Relaxed structures: Mg3Se2Te

One point defect at a time was put into Mg3Se2Te: Se-on-Te antisite; Cu interstitial. The perfect cell has 54 atoms. Its lattice was held, and the atoms relaxed.

Mg3Se2Te (P-3m1), relaxed in PBEsol (VASP):
{"group": "P-3m1", "cell": {"a": 3.964, "c": 9.71}, "sites": [["Mg", "1a", 0, 0, 0], ["Mg", "2d", "1/3", "2/3", 0.318], ["Se", "2d", "1/3", "2/3", 0.8408], ["Te", "1b", 0, 0, 0.5]]}

A neutral Se-on-Te antisite in Mg3Se2Te (P-3m1), 54-atom cell, relaxed in PBEsol (VASP):
{"group": "R-3m", "cell": {"a": 11.893, "c": 29.13}, "sites": [["Mg", "3a", 0, 0, 0], ["Mg", "6c", 0, 0, 0.3334], ["Mg", "18f", 0, 0.3318, 0], ["Mg", "18h", 0.1067, 0.2133, 0.558], ["Mg", "18h", 0.1105, 0.2209, 0.8947], ["Mg", "18h", 0.1109, 0.2218, 0.2275], ["Se", "3b", 0, 0, 0.5], ["Se", "18h", 0.1097, 0.5549, 0.7201], ["Se", "18h", 0.1107, 0.2214, 0.3869], ["Se", "18h", 0.111, 0.222, 0.7196], ["Te", "6c", 0, 0, 0.1667], ["Te", "18g", 0, 0.3331, 0.5]]}

A neutral Cu interstitial in Mg3Se2Te (P-3m1), 54-atom cell, relaxed in PBEsol (VASP):
{"group": "R3m", "cell": {"a": 11.893, "c": 29.13}, "sites": [["Cu", "3a", 0, 0, 0.9157], ["Mg", "3a", 0, 0, 0.009], ["Mg", "3a", 0, 0, 0.3395], ["Mg", "3a", 0, 0, 0.6721], ["Mg", "9b", 0.0927, 0.5463, 0.5482], ["Mg", "9b", 0.1091, 0.2182, 0.549], ["Mg", "9b", 0.1111, 0.2222, 0.2173], ["Mg", "9b", 0.2216, 0.1108, 0.1108], ["Mg", "9b", 0.2217, 0.4434, 0.4445], ["Mg", "9b", 0.222, 0.444, 0.1106], ["Mg", "18c", 0.0012, 0.336, 0.006], ["Se", "3a", 0, 0, 0.1642], ["Se", "3a", 0, 0, 0.4965], ["Se", "3a", 0, 0, 0.8309], ["Se", "9b", 0.1108, 0.2216, 0.3917], ["Se", "9b", 0.1109, 0.2218, 0.7251], ["Se", "9b", 0.1111, 0.2222, 0.0577], ["Se", "18c", 0.0019, 0.3338, 0.1637], ["Te", "9b", 0.2171, 0.4343, 0.6114], ["Te", "9b", 0.2207, 0.1103, 0.2785], ["Te", "9b", 0.2219, 0.1109, 0.6112]]}
